Relaxed structures: Ba2CoWO6

In Ba2CoWO6, one Co atom in 4 was replaced by Mg, Cu or In. All runs used one cell of 40 atoms, in which the atoms and the lattice relaxed.

Mg substituting for Co in Ba2CoWO6 (Fm-3m), 1 in 4, spin-polarized, relaxed in PBEsol (VASP):
{"group": "Pm-3m", "cell": {"a": 8.034}, "sites": [["Ba", "8g", 0.2499, 0.2499, 0.2499], ["Co", "3c", 0, 0.5, 0.5], ["Mg", "1a", 0, 0, 0], ["O", "6e", 0, 0, 0.2594], ["O", "6f", 0.2586, 0.5, 0.5], ["O", "12h", 0, 0.241, 0.5], ["W", "1b", 0.5, 0.5, 0.5], ["W", "3d", 0, 0, 0.5]]}

Cu substituting for Co in Ba2CoWO6 (Fm-3m), 1 in 4, spin-polarized, relaxed in PBEsol (VASP):
{"group": "Pm-3m", "cell": {"a": 8.035}, "sites": [["Ba", "8g", 0.2489, 0.2489, 0.2489], ["Co", "3c", 0, 0.5, 0.5], ["Cu", "1a", 0, 0, 0], ["O", "6e", 0, 0, 0.2614], ["O", "6f", 0.2586, 0.5, 0.5], ["O", "12h", 0, 0.2417, 0.5], ["W", "1b", 0.5, 0.5, 0.5], ["W", "3d", 0, 0, 0.5]]}

In substituting for Co in Ba2CoWO6 (Fm-3m), 1 in 4, spin-polarized, relaxed in PBEsol (VASP):
{"group": "Pm-3m", "cell": {"a": 8.091}, "sites": [["Ba", "8g", 0.254, 0.254, 0.254], ["Co", "3c", 0, 0.5, 0.5], ["In", "1a", 0, 0, 0], ["O", "6e", 0, 0, 0.2609], ["O", "6f", 0.2597, 0.5, 0.5], ["O", "12h", 0, 0.2389, 0.5], ["W", "1b", 0.5, 0.5, 0.5], ["W", "3d", 0, 0, 0.5]]}
